Relaxed structures: Ca2BiO4

In Ca2BiO4, one Bi atom in 4 was replaced by Mo or Sb. All runs used one cell of 28 atoms, in which the atoms and the lattice relaxed.

Ca2BiO4 (I41/amd), relaxed in r2SCAN:
{"group": "I4_1/amd", "origin": 2, "cell": {"a": 6.753, "c": 9.55}, "sites": [["Bi", "4b", 0, 0.25, 0.375], ["Ca", "8c", 0, 0, 0], ["O", "16h", 0, 0.009, 0.7544]]}

Ca2BiO4 (I41/amd), relaxed in PBEsol:
{"group": "I4_1/amd", "origin": 2, "cell": {"a": 6.727, "c": 9.512}, "sites": [["Bi", "4b", 0, 0.25, 0.375], ["Ca", "8c", 0, 0, 0], ["O", "16h", 0, 0.0101, 0.755]]}

Ca2BiO4 (started in I41/amd), relaxed in HSE06:
{"group": "Fd-3m", "origin": 2, "cell": {"a": 9.548}, "sites": [["Bi", "8b", 0.125, 0.125, 0.625], ["Ca", "16c", 0, 0, 0], ["O", "32e", 0.0037, 0.0037, 0.2463]]}

Mo substituting for Bi in Ca2BiO4 (I41/amd), 1 in 4, spin-polarized, relaxed in r2SCAN:
{"group": "P-4m2", "cell": {"a": 6.757, "c": 9.637}, "sites": [["Bi", "1c", 0.5, 0.5, 0.5], ["Bi", "2g", 0, 0.5, 0.2512], ["Ca", "4j", 0, 0.2531, 0.6176], ["Ca", "4k", 0.2605, 0.5, 0.8733], ["Mo", "1a", 0, 0, 0], ["O", "4j", 0, 0.2163, 0.8941], ["O", "4j", 0, 0.2349, 0.3794], ["O", "4k", 0.2309, 0.5, 0.6416], ["O", "4k", 0.2622, 0.5, 0.1131]]}

Mo substituting for Bi in Ca2BiO4 (I41/amd), 1 in 4, spin-polarized, relaxed in PBEsol:
{"group": "P-4m2", "cell": {"a": 6.729, "c": 9.594}, "sites": [["Bi", "1c", 0.5, 0.5, 0.5], ["Bi", "2g", 0, 0.5, 0.2513], ["Ca", "4j", 0, 0.2529, 0.6173], ["Ca", "4k", 0.2608, 0.5, 0.8734], ["Mo", "1a", 0, 0, 0], ["O", "4j", 0, 0.2173, 0.8936], ["O", "4j", 0, 0.2339, 0.3802], ["O", "4k", 0.2306, 0.5, 0.6413], ["O", "4k", 0.2637, 0.5, 0.1129]]}

Mo substituting for Bi in Ca2BiO4 (I41/amd), 1 in 4, spin-polarized, relaxed in HSE06:
{"group": "P-4m2", "cell": {"a": 6.764, "c": 9.64}, "sites": [["Bi", "1c", 0.5, 0.5, 0.5], ["Bi", "2g", 0, 0.5, 0.2508], ["Ca", "4j", 0, 0.2535, 0.6169], ["Ca", "4k", 0.2617, 0.5, 0.873], ["Mo", "1a", 0, 0, 0], ["O", "4j", 0, 0.2144, 0.8951], ["O", "4j", 0, 0.2363, 0.3785], ["O", "4k", 0.2315, 0.5, 0.6412], ["O", "4k", 0.2611, 0.5, 0.1137]]}

Sb substituting for Bi in Ca2BiO4 (I41/amd), 1 in 4, relaxed in r2SCAN:
{"group": "P-4m2", "cell": {"a": 6.725, "c": 9.553}, "sites": [["Bi", "1c", 0.5, 0.5, 0.5], ["Bi", "2g", 0, 0.5, 0.2508], ["Ca", "4j", 0, 0.2513, 0.6239], ["Ca", "4k", 0.2522, 0.5, 0.8752], ["O", "4j", 0, 0.2321, 0.8858], ["O", "4j", 0, 0.2403, 0.3803], ["O", "4k", 0.2323, 0.5, 0.6387], ["O", "4k", 0.2612, 0.5, 0.1182], ["Sb", "1a", 0, 0, 0]]}

Sb substituting for Bi in Ca2BiO4 (I41/amd), 1 in 4, relaxed in PBEsol:
{"group": "P-4m2", "cell": {"a": 6.7, "c": 9.511}, "sites": [["Bi", "1c", 0.5, 0.5, 0.5], ["Bi", "2g", 0, 0.5, 0.2508], ["Ca", "4j", 0, 0.2508, 0.6237], ["Ca", "4k", 0.2526, 0.5, 0.8753], ["O", "4j", 0, 0.234, 0.8847], ["O", "4j", 0, 0.2389, 0.3811], ["O", "4k", 0.2323, 0.5, 0.6381], ["O", "4k", 0.2629, 0.5, 0.1177], ["Sb", "1a", 0, 0, 0]]}

Sb substituting for Bi in Ca2BiO4 (I41/amd), 1 in 4, relaxed in HSE06:
{"group": "P-4m2", "cell": {"a": 6.725, "c": 9.563}, "sites": [["Bi", "1c", 0.5, 0.5, 0.5], ["Bi", "2g", 0, 0.5, 0.2505], ["Ca", "4j", 0, 0.2535, 0.6239], ["Ca", "4k", 0.2522, 0.5, 0.8743], ["O", "4j", 0, 0.231, 0.8868], ["O", "4j", 0, 0.2436, 0.3783], ["O", "4k", 0.2309, 0.5, 0.6407], ["O", "4k", 0.2575, 0.5, 0.1193], ["Sb", "1a", 0, 0, 0]]}
